Al3InC2O2 (P3m1)

This crystal was built from Ga2CO (P3m1; itself made from InN by substitution) by replacing Ga by In, then replacing 75% of the In by Al in an ordered pattern. Its cell repeats the parent's along one axis only, so it is a superlattice, whose gap and energy can be far from those of a well-mixed alloy.

How was it computed?
The DFT code relaxed the cell in PBEsol, with the DFT code's soft PAW datasets, plane waves to 420 eV, Gaussian smearing of 0.1 eV. A copy was also relaxed with the machine-learned potential SevenNet-0.

Computing times, on virtual CPUs of a shared Intel Xeon (Granite Rapids) server
Method | k-points | One run
PBEsol | 12×12×4 | 52 s on 1 CPU
r2SCAN | 12×12×4 | 4 min on 1 CPU
HSE06 | 7×7×2 | 4.2 min on 1 CPU
SevenNet-0 | n/a | 2.8 s on 1 CPU
One run is the wall time to compute the 8-atom cell from scratch, at fixed geometry with those k-points, plus any analysis of its bands, orbitals and charges, which differs between methods.

A machine-learned potential finds that this structure, once disturbed, distorts and gains at least 27 meV per atom. The density of states is a broadened average over interpolated bands, and can be 20% or more from the value at the Fermi level itself. The formation energy's elemental references include diamond-cubic C.

Where are the atoms?
Trigonal, P3m1 (No. 156), with a = 3.354 Å, c = 10.208 Å
C 1b (1/3, 2/3, 0.4352), 1b (1/3, 2/3, 0.9702)
O 1a (0, 0, 0.1932), 1a (0, 0, 0.6689)
Al 1b (1/3, 2/3, 0.2491), 1a (0, 0, 0.0047), 1a (0, 0, 0.4784)
In 1b (1/3, 2/3, 0.7603)

What does the calculation predict?
Formation energy (eV/atom): PBEsol gives −0.830, SevenNet-0 gives −0.920
Volume per atom (Å³): PBEsol gives 12.43, SevenNet-0 gives 12.83
Bulk modulus (GPa): SevenNet-0 gives 136
Density of states within 0.4 eV of E_F (states/eV per atom): PBEsol gives 0.10

It has no band gap in PBEsol.

What is known of its stability?
At 0 K, SevenNet-0 finds no imaginary vibration in a supercell of 32 atoms.